Relaxed structures: BaCaZnTe3

In BaCaZnTe3, a fraction x of the Ba atoms was replaced by Sr. Every composition used one cell of 12 atoms with 2 of these sites, and the atoms and the lattice relaxed.

BaCaZnTe3 (Cmcm), relaxed in r2SCAN+D3(BJ) (our DFT code):
{"group": "Cmcm", "cell": {"a": 4.493, "b": 14.93, "c": 11.722}, "sites": [["Ba", "4c", 0, 0.2497, 0.75], ["Ca", "4a", 0, 0, 0], ["Te", "4c", 0, 0.0698, 0.25], ["Te", "8f", 0, 0.3601, 0.0672], ["Zn", "4c", 0, 0.4628, 0.25]]}

BaCaZnTe3 (Cmcm), relaxed in MS-PBEl (VASP):
{"group": "Cmcm", "cell": {"a": 4.551, "b": 15.186, "c": 12.129}, "sites": [["Ba", "4c", 0, 0.2458, 0.75], ["Ca", "4a", 0, 0, 0], ["Te", "4c", 0, 0.0709, 0.25], ["Te", "8f", 0, 0.3631, 0.0732], ["Zn", "4c", 0, 0.4657, 0.25]]}

BaCaZnTe3 (Cmcm), relaxed in HISS (our DFT code):
{"group": "Cmcm", "cell": {"a": 4.513, "b": 15.056, "c": 11.887}, "sites": [["Ba", "4c", 0, 0.2486, 0.75], ["Ca", "4a", 0, 0, 0], ["Te", "4c", 0, 0.0707, 0.25], ["Te", "8f", 0, 0.362, 0.0706], ["Zn", "4c", 0, 0.4648, 0.25]]}

BaCaZnTe3 (Cmcm), relaxed in LDA (SIESTA):
{"group": "Cmcm", "cell": {"a": 4.401, "b": 14.537, "c": 11.314}, "sites": [["Ba", "4c", 0, 0.2479, 0.75], ["Ca", "4a", 0, 0, 0], ["Te", "4c", 0, 0.0719, 0.25], ["Te", "8f", 0, 0.3572, 0.0616], ["Zn", "4c", 0, 0.4632, 0.25]]}

BaSrCa2Zn2Te6 (Amm2), relaxed in PBEsol (our DFT code):
{"group": "Amm2", "cell": {"a": 11.64, "b": 4.407, "c": 14.573}, "sites": [["Ba", "2a", 0, 0, 0.7528], ["Ca", "4c", 0.2521, 0, 0.0019], ["Sr", "2b", 0.5, 0, 0.2453], ["Te", "2a", 0, 0, 0.0717], ["Te", "2b", 0.5, 0, 0.922], ["Te", "4c", 0.1851, 0, 0.3588], ["Te", "4c", 0.3221, 0, 0.6455], ["Zn", "2a", 0, 0, 0.4623], ["Zn", "2b", 0.5, 0, 0.5336]]}

BaSrCa2Zn2Te6 (Amm2), relaxed in r2SCAN+D3(BJ) (our DFT code):
{"group": "Amm2", "cell": {"a": 11.732, "b": 4.441, "c": 14.735}, "sites": [["Ba", "2a", 0, 0, 0.752], ["Ca", "4c", 0.2521, 0, 0.0018], ["Sr", "2b", 0.5, 0, 0.2461], ["Te", "2a", 0, 0, 0.0709], ["Te", "2b", 0.5, 0, 0.9226], ["Te", "4c", 0.1841, 0, 0.3605], ["Te", "4c", 0.3231, 0, 0.6439], ["Zn", "2a", 0, 0, 0.4625], ["Zn", "2b", 0.5, 0, 0.5335]]}

BaSrCa2Zn2Te6 (Amm2), relaxed in MS-PBEl (VASP):
{"group": "Amm2", "cell": {"a": 12.138, "b": 4.503, "c": 14.968}, "sites": [["Ba", "2a", 0, 0, 0.7554], ["Ca", "4c", 0.2519, 0, 0.0018], ["Sr", "2b", 0.5, 0, 0.2425], ["Te", "2a", 0, 0, 0.0715], ["Te", "2b", 0.5, 0, 0.9229], ["Te", "4c", 0.1784, 0, 0.363], ["Te", "4c", 0.3282, 0, 0.6411], ["Zn", "2a", 0, 0, 0.4646], ["Zn", "2b", 0.5, 0, 0.5313]]}

BaSrCa2Zn2Te6 (Amm2), relaxed in HSE06 (our DFT code):
{"group": "Amm2", "cell": {"a": 11.918, "b": 4.468, "c": 14.879}, "sites": [["Ba", "2a", 0, 0, 0.7546], ["Ca", "4c", 0.2519, 0, 0.0016], ["Sr", "2b", 0.5, 0, 0.2431], ["Te", "2a", 0, 0, 0.0731], ["Te", "2b", 0.5, 0, 0.9211], ["Te", "4c", 0.1811, 0, 0.3625], ["Te", "4c", 0.3256, 0, 0.6418], ["Zn", "2a", 0, 0, 0.4653], ["Zn", "2b", 0.5, 0, 0.5311]]}

BaSrCa2Zn2Te6 (Amm2), relaxed in HISS (our DFT code):
{"group": "Amm2", "cell": {"a": 11.92, "b": 4.462, "c": 14.857}, "sites": [["Ba", "2a", 0, 0, 0.7533], ["Ca", "4c", 0.2518, 0, 0.0015], ["Sr", "2b", 0.5, 0, 0.2444], ["Te", "2a", 0, 0, 0.072], ["Te", "2b", 0.5, 0, 0.9223], ["Te", "4c", 0.1802, 0, 0.3625], ["Te", "4c", 0.3263, 0, 0.6417], ["Zn", "2a", 0, 0, 0.4649], ["Zn", "2b", 0.5, 0, 0.5316]]}

BaSrCa2Zn2Te6 (Amm2), relaxed in LDA (SIESTA):
{"group": "Amm2", "cell": {"a": 11.303, "b": 4.353, "c": 14.366}, "sites": [["Ba", "2a", 0, 0, 0.7535], ["Ca", "4c", 0.2523, 0, 0.0021], ["Sr", "2b", 0.5, 0, 0.2444], ["Te", "2a", 0, 0, 0.0724], ["Te", "2b", 0.5, 0, 0.9207], ["Te", "4c", 0.1904, 0, 0.3574], ["Te", "4c", 0.3177, 0, 0.6473], ["Zn", "2a", 0, 0, 0.4621], ["Zn", "2b", 0.5, 0, 0.5333]]}

SrCaZnTe3 (Cmcm), relaxed in PBEsol (our DFT code):
{"group": "Cmcm", "cell": {"a": 4.355, "b": 14.402, "c": 11.654}, "sites": [["Ca", "4a", 0, 0, 0], ["Sr", "4c", 0, 0.2436, 0.75], ["Te", "4c", 0, 0.0791, 0.25], ["Te", "8f", 0, 0.3549, 0.0708], ["Zn", "4c", 0, 0.466, 0.25]]}

SrCaZnTe3 (Cmcm), relaxed in r2SCAN+D3(BJ) (our DFT code):
{"group": "Cmcm", "cell": {"a": 4.385, "b": 14.54, "c": 11.75}, "sites": [["Ca", "4a", 0, 0, 0], ["Sr", "4c", 0, 0.2442, 0.75], ["Te", "4c", 0, 0.0788, 0.25], ["Te", "8f", 0, 0.3565, 0.0721], ["Zn", "4c", 0, 0.4665, 0.25]]}

SrCaZnTe3 (Cmcm), relaxed in HSE06 (our DFT code):
{"group": "Cmcm", "cell": {"a": 4.413, "b": 14.681, "c": 11.945}, "sites": [["Ca", "4a", 0, 0, 0], ["Sr", "4c", 0, 0.2415, 0.75], ["Te", "4c", 0, 0.0804, 0.25], ["Te", "8f", 0, 0.3585, 0.0747], ["Zn", "4c", 0, 0.4689, 0.25]]}

SrCaZnTe3 (Cmcm), relaxed in HISS (our DFT code):
{"group": "Cmcm", "cell": {"a": 4.409, "b": 14.658, "c": 11.953}, "sites": [["Ca", "4a", 0, 0, 0], ["Sr", "4c", 0, 0.2427, 0.75], ["Te", "4c", 0, 0.0794, 0.25], ["Te", "8f", 0, 0.3587, 0.0756], ["Zn", "4c", 0, 0.4686, 0.25]]}
